Relaxed structures: GaAl4As3Sb2

One point defect at a time was put into GaAl4As3Sb2: Sb-on-Al antisite (site 2 of 2); As-on-Sb antisite; O interstitial. The perfect cell has 30 atoms. Its lattice was held, and the atoms relaxed.

GaAl4As3Sb2 (I-4m2), relaxed in HSE06:
{"group": "I-4m2", "cell": {"a": 4.157, "c": 29.395}, "sites": [["Al", "4e", 0, 0, 0.0939], ["Al", "4e", 0, 0, 0.297], ["As", "2d", 0, 0.5, 0.75], ["As", "4f", 0, 0.5, 0.5472], ["Ga", "2b", 0, 0, 0.5], ["Sb", "4f", 0, 0.5, 0.1484]]}

GaAl4As3Sb2 (I-4m2), relaxed in PBEsol:
{"group": "I-4m2", "cell": {"a": 4.15, "c": 29.307}, "sites": [["Al", "4e", 0, 0, 0.0936], ["Al", "4e", 0, 0, 0.297], ["As", "2d", 0, 0.5, 0.75], ["As", "4f", 0, 0.5, 0.5469], ["Ga", "2b", 0, 0, 0.5], ["Sb", "4f", 0, 0.5, 0.1483]]}

A neutral Sb-on-Al antisite (site 2 of 2) in GaAl4As3Sb2 (I-4m2), 30-atom cell, relaxed in HSE06:
30
Lattice="4.1571 4.1571 0 4.1571 -8.3141 0 -2.0785 -2.0785 -14.6974" pbc="T T T"
Ga 4.144 -8.255 -14.657
Ga 4.17 -4.216 -14.657
Ga 0 -4.157 -14.622
As 4.123 -2.108 -13.301
As 0.034 -2.049 -13.301
As 4.157 -6.236 -13.227
Al 2.045 -6.23 -11.931
Al 2.079 -2.079 -11.918
Al 2.113 2.073 -11.931
Sb 2.079 -8.314 -10.343
Sb 2.06 -4.157 -10.338
Sb 2.097 0 -10.338
Al 4.146 -4.167 -8.765
Al 0.011 0.01 -8.765
Al 4.157 0 -8.744
As 4.157 -6.236 -7.384
As -0.007 -2.073 -7.396
As 4.164 -2.084 -7.396
Al 2.079 -2.079 -6.062
Al 2.072 -6.28 -6.023
Al 6.242 -6.192 -6.023
Sb 2.174 -4.164 -4.501
Sb 1.983 0.007 -4.501
Sb 6.236 -4.157 -4.364
Al 4.163 -8.227 -2.762
Al 4.152 -4.244 -2.762
Sb 4.157 0 -2.661
As 4.157 -6.236 -1.366
As 4.148 -2.388 -1.233
As 4.166 2.388 -1.233

A neutral Sb-on-Al antisite (site 2 of 2) in GaAl4As3Sb2 (I-4m2), 30-atom cell, relaxed in PBEsol:
30
Lattice="4.1501 4.1501 0 4.1501 -8.3003 0 -2.0751 -2.0751 -14.6536" pbc="T T T"
Ga 4.131 -8.245 -14.611
Ga 0 -4.15 -14.57
Ga 4.169 -4.205 -14.611
As 4.118 -2.105 -13.269
As 0.032 -2.045 -13.269
As 4.15 -6.225 -13.196
Al 2.041 -6.218 -11.904
Al 2.075 -2.075 -11.89
Al 2.11 2.068 -11.904
Sb 2.075 -8.3 -10.318
Sb 2.055 -4.149 -10.312
Sb 2.095 -0.001 -10.312
Al 4.139 -4.161 -8.739
Al 0.011 0.011 -8.739
Al 4.15 0 -8.715
As 4.15 -6.225 -7.363
As -0.009 -2.068 -7.375
As 4.159 -2.082 -7.375
Al 2.075 -2.075 -6.05
Al 2.07 -6.272 -6.007
Al 6.231 -6.178 -6.007
Sb 2.178 -4.156 -4.489
Sb 1.973 0.006 -4.489
Sb 6.225 -4.15 -4.344
Al 4.158 -8.219 -2.748
Al 4.143 -4.231 -2.748
Sb 4.15 0 -2.646
As 4.15 -6.225 -1.354
As 4.142 -2.374 -1.215
As 4.158 2.374 -1.215

A neutral Sb-on-Al antisite (site 2 of 2) in GaAl4As3Sb2 (I-4m2), 30-atom cell, relaxed in r2SCAN:
30
Lattice="4.1567 4.1567 0 4.1567 -8.3133 0 -2.0783 -2.0783 -14.6924" pbc="T T T"
Ga 4.143 -8.255 -14.651
Ga 4.17 -4.215 -14.651
Ga 0 -4.157 -14.613
As 4.123 -2.108 -13.3
As 0.034 -2.049 -13.3
As 4.157 -6.235 -13.227
Al 2.045 -6.229 -11.934
Al 2.078 -2.078 -11.921
Al 2.112 2.072 -11.934
Sb 2.078 -8.313 -10.344
Sb 2.06 -4.156 -10.339
Sb 2.097 -0.001 -10.339
Al 4.146 -4.166 -8.762
Al 0.01 0.009 -8.762
Al 4.157 0 -8.742
As 4.157 -6.235 -7.384
As -0.008 -2.073 -7.395
As 4.165 -2.084 -7.395
Al 2.078 -2.078 -6.064
Al 2.073 -6.277 -6.023
Al 6.24 -6.193 -6.023
Sb 2.181 -4.162 -4.499
Sb 1.976 0.005 -4.499
Sb 6.235 -4.157 -4.361
Al 4.161 -8.229 -2.753
Al 4.153 -4.241 -2.753
Sb 4.157 0 -2.653
As 4.157 -6.235 -1.362
As 4.147 -2.392 -1.22
As 4.166 2.392 -1.22

A neutral As-on-Sb antisite in GaAl4As3Sb2 (I-4m2), 30-atom cell, relaxed in HSE06:
30
Lattice="4.1571 4.1571 0 4.1571 -8.3141 0 -2.0785 -2.0785 -14.6974" pbc="T T T"
As 4.154 -6.229 -13.326
As 0 -2.079 -13.327
As 4.16 -2.085 -13.326
Al 2.079 -6.236 -11.938
Al 6.232 -6.232 -11.937
Al 2.082 -2.083 -11.937
Sb 2.071 -8.311 -10.317
Sb 2.086 -4.16 -10.317
Sb 2.079 0 -10.318
Al 4.157 -4.157 -8.688
Al -0.01 -0.015 -8.703
Al 4.167 0.015 -8.703
As 4.18 -6.257 -7.311
As 0 -2.079 -7.279
As 4.134 -2.057 -7.311
Al 2.079 -6.236 -5.969
Al 2.078 -1.979 -5.87
Al 2.079 1.979 -5.87
Sb 6.253 -4.174 -4.364
Sb 2.061 -4.14 -4.364
As 2.079 0 -4.364
Al 0.1 -0.001 -2.856
Al 4.058 0.001 -2.856
Al 4.157 -4.157 -2.76
As 4.157 2.079 -1.454
As 4.177 -6.256 -1.426
As 4.137 -2.058 -1.426
Ga 2.067 -2.09 -0.028
Ga 6.236 -2.079 -0.041
Ga 2.09 2.09 -0.028

A neutral As-on-Sb antisite in GaAl4As3Sb2 (I-4m2), 30-atom cell, relaxed in PBEsol:
30
Lattice="4.1501 4.1501 0 4.1501 -8.3003 0 -2.0751 -2.0751 -14.6536" pbc="T T T"
As 4.147 -6.218 -13.295
As 0 -2.075 -13.295
As 4.154 -2.082 -13.295
Al 2.075 -6.225 -11.91
Al 6.221 -6.22 -11.909
Al 2.079 -2.08 -11.909
Sb 2.067 -8.296 -10.29
Sb 2.083 -4.154 -10.29
Sb 2.075 0 -10.291
Al 4.15 -4.15 -8.659
Al -0.011 -0.017 -8.677
Al 4.161 0.017 -8.677
As 4.175 -6.247 -7.289
As 0 -2.075 -7.254
As 4.125 -2.053 -7.289
Al 2.075 -6.225 -5.955
Al 2.074 -1.974 -5.85
Al 2.076 1.974 -5.85
Sb 6.242 -4.166 -4.347
Sb 2.058 -4.134 -4.347
As 2.075 0 -4.347
Al 0.102 -0.001 -2.842
Al 4.049 0.001 -2.842
Al 4.15 -4.15 -2.742
As 4.171 -6.248 -1.414
As 4.13 -2.053 -1.414
As 4.15 2.075 -1.444
Ga 2.063 -2.087 -0.028
Ga 6.225 -2.075 -0.043
Ga 2.087 2.087 -0.028

A neutral As-on-Sb antisite in GaAl4As3Sb2 (I-4m2), 30-atom cell, relaxed in r2SCAN:
30
Lattice="4.1567 4.1567 0 4.1567 -8.3133 0 -2.0783 -2.0783 -14.6924" pbc="T T T"
As 4.153 -6.228 -13.327
As 0 -2.078 -13.328
As 4.16 -2.085 -13.327
Al 2.078 -6.235 -11.941
Al 6.231 -6.231 -11.94
Al 2.082 -2.083 -11.94
Sb 2.071 -8.31 -10.317
Sb 2.086 -4.16 -10.317
Sb 2.078 0 -10.317
Al 4.157 -4.157 -8.683
Al -0.01 -0.015 -8.699
Al 4.167 0.015 -8.699
As 4.18 -6.257 -7.307
As 0 -2.078 -7.275
As 4.133 -2.057 -7.307
Al 2.078 -6.235 -5.968
Al 2.077 -1.977 -5.866
Al 2.079 1.977 -5.866
Sb 6.253 -4.174 -4.359
Sb 2.061 -4.139 -4.359
As 2.078 0 -4.359
Al 0.102 -0.001 -2.85
Al 4.055 0.001 -2.85
Al 4.157 -4.157 -2.752
As 4.157 2.078 -1.45
As 4.177 -6.256 -1.422
As 4.136 -2.057 -1.422
Ga 2.067 -2.09 -0.029
Ga 6.235 -2.078 -0.042
Ga 2.09 2.09 -0.029

A neutral O interstitial in GaAl4As3Sb2 (I-4m2), 30-atom cell, relaxed in HSE06:
31
Lattice="4.1571 4.1571 0 4.1571 -8.3141 0 -2.0785 -2.0785 -14.6974" pbc="T T T"
Ga 4.142 -4.069 -14.66
Ga 0.049 -4.04 -14.673
As 4.154 -6.17 -13.317
As 0.007 -1.977 -13.293
As 4.152 -1.973 -13.316
Al 2.073 -6.158 -11.961
Al 6.23 -6.168 -11.944
Al 2.089 -1.951 -11.938
Sb 2.036 -8.234 -10.372
Sb 2.092 -4.065 -10.398
Sb 2.104 0.097 -10.317
Al 4.122 -8.216 -8.807
Al 4.225 0.075 -8.754
Al 4.123 -4.068 -8.748
As 4.092 -6.166 -7.412
As 0.031 -1.969 -7.447
As 4.186 -2.003 -7.37
Al 2.078 1.872 -6.217
Al 2.085 -1.682 -6.087
Al 2.071 -6.31 -5.944
O 2.084 0.158 -5.785
Sb 2.07 -4.054 -4.567
Sb 6.233 -4.38 -4.437
Sb 2.101 -0.425 -3.733
Al 4.109 -4.068 -2.866
Al 4.383 0.167 -2.682
Al 3.981 -8.185 -2.65
As 4.093 -6.083 -1.378
As 4.197 -1.998 -1.409
As 4.18 2.203 -1.297
Ga 6.198 -6.167 0

A neutral O interstitial in GaAl4As3Sb2 (I-4m2), 30-atom cell, relaxed in PBEsol:
31
Lattice="4.1501 4.1501 0 4.1501 -8.3003 0 -2.0751 -2.0751 -14.6536" pbc="T T T"
Ga 4.132 -4.056 -14.614
Ga 0.055 -4.023 -14.631
As 4.148 -6.157 -13.287
As 0.008 -1.966 -13.261
As 4.143 -1.96 -13.286
Al 6.221 -6.16 -11.918
Al 2.068 -6.148 -11.937
Al 2.086 -1.937 -11.909
Sb 2.09 -4.056 -10.377
Sb 2.031 -8.221 -10.347
Sb 2.101 0.1 -10.28
Al 4.11 -8.206 -8.776
Al 4.115 -4.072 -8.723
Al 4.222 0.064 -8.726
As 4.082 -6.161 -7.38
As 0.025 -1.976 -7.427
As 4.187 -2.013 -7.35
Al 2.074 1.851 -6.189
Al 2.081 -1.699 -6.082
Al 2.067 -6.322 -5.917
O 2.081 0.127 -5.773
Sb 2.064 -4.044 -4.568
Sb 6.224 -4.396 -4.415
Sb 2.103 -0.462 -3.685
Al 4.097 -4.04 -2.857
Al 4.384 0.199 -2.668
Al 3.976 -8.145 -2.635
As 4.08 -6.046 -1.367
As 4.19 -1.975 -1.407
As 4.176 2.224 -1.282
Ga 6.184 -6.151 -0.006

A neutral O interstitial in GaAl4As3Sb2 (I-4m2), 30-atom cell, relaxed in r2SCAN:
31
Lattice="4.1567 4.1567 0 4.1567 -8.3133 0 -2.0783 -2.0783 -14.6924" pbc="T T T"
Ga 4.142 -4.068 -14.653
Ga 0.049 -4.041 -14.665
As 4.154 -6.169 -13.316
As 0.008 -1.976 -13.294
As 4.151 -1.973 -13.314
Al 2.073 -6.158 -11.963
Al 6.231 -6.166 -11.948
Al 2.088 -1.951 -11.94
Sb 2.037 -8.233 -10.37
Sb 2.091 -4.065 -10.396
Sb 2.105 0.098 -10.318
Al 4.124 -8.215 -8.803
Al 4.123 -4.068 -8.745
Al 4.222 0.075 -8.748
As 4.093 -6.164 -7.41
As 0.034 -1.968 -7.444
As 4.184 -2.004 -7.368
Al 2.08 1.879 -6.219
Al 2.085 -1.681 -6.08
Al 2.071 -6.309 -5.946
O 2.087 0.16 -5.801
Sb 2.066 -4.058 -4.559
Sb 6.231 -4.379 -4.434
Sb 2.097 -0.416 -3.731
Al 4.107 -4.073 -2.856
Al 4.378 0.161 -2.672
Al 3.979 -8.184 -2.642
As 4.091 -6.084 -1.37
As 4.195 -2.002 -1.4
As 4.182 2.202 -1.293
Ga 6.2 -6.165 0
